Relaxed structures from a DFT study of InGaZnO4 (R3m) with Tl on 25% of the In sites (3.1×10²¹ cm⁻³); crystal with Ga and Zn in separate layers, periodic array of neutral dopants, at the undoped r2SCAN lattice

They can include metastable forms, forms that only their symmetry keeps from distorting, and reference structures, such as a clean host or a free molecule. Many lattices were held, and may come from another functional.

A doped cell (Ga4In3TlZn4O16), relaxed in r2SCAN on the undoped crystal's lattice:
{"group": "R3m", "cell": {"a": 6.621, "c": 25.765}, "sites": [["Ga", "3a", 0, 0, 0.569], ["Ga", "9b", 0.1667, 0.3334, 0.9022], ["In", "9b", 0.1668, 0.3336, 0.1179], ["O", "3a", 0, 0, 0.0766], ["O", "3a", 0, 0, 0.4935], ["O", "3a", 0, 0, 0.646], ["O", "3a", 0, 0, 0.9012], ["O", "9b", 0.002, 0.501, 0.6449], ["O", "9b", 0.0126, 0.5063, 0.0757], ["O", "9b", 0.1671, 0.3341, 0.2371], ["O", "9b", 0.1724, 0.3447, 0.8268], ["Tl", "3a", 0, 0, 0.7836], ["Zn", "3a", 0, 0, 0.0007], ["Zn", "9b", 0.0013, 0.5006, 0.9995]]}
